BaPbF2Cl2 (R-3m)

This crystal was derived from BaSrF2Cl2 (R-3m; itself made from SrF2 by substitution) by replacing Sr by Pb.

PBE: plane-wave DFT (GPAW), gave the structure
HSE06@PBE: hybrid DFT (GPAW), at the PBE geometry
PET-MAD-S 1.6: machine-learned potential, relaxed for itself

Computing times, on virtual CPUs of a shared server
Method | k-points | One run
PBE (GPAW) | 7×7×7 | 3 min on 4 CPUs
HSE06@PBE (GPAW) | 4×4×4 | 17 min on 2 CPUs
PET-MAD-S 1.6 | n/a | under 1 s on 1 CPU
One run is the wall time to compute the 6-atom cell from scratch, at fixed geometry with those k-points, plus any analysis of its bands, orbitals and charges, which differs between methods.

A machine-learned potential finds that this structure, once disturbed, distorts and gains at least 139 meV per atom. Spin-orbit coupling is left out of the properties listed below, though the crystal holds Pb.

The crystal is trigonal (R-3m). Its primitive cell in extended XYZ format, in Å:
6
Lattice="-4.4326 0 0 2.2163 -3.8388 0 2.2163 1.2796 9.4862" pbc="T T T"
F -2.216 -1.28 0.769
F 2.216 -1.28 8.717
Cl 0 0 3.17
Cl 0 -2.559 6.317
Pb 0 0 0
Ba 2.216 -1.28 4.743

Ba has 6 Cl at 3.00 Å; Pb has 2 Cl at 3.17 and 6 F at 2.67 Å.

At 0 K, PET-MAD-S 1.6 finds it unstable, with imaginary vibration at the zone centre (down to 107i cm⁻¹).

Property | PBE | HSE06@PBE | PET-MAD-S 1.6
Band gap (eV) | 3.55 | 5.18 | n/a
Formation energy (eV/atom) | −2.295 | n/a | −2.560
Volume per atom (Å³) | 26.90 | n/a | 25.79
Bulk modulus (GPa) | n/a | n/a | 36

In PBE the gap is direct; the valence edge is mainly F p; the conduction edge is mainly Ba d.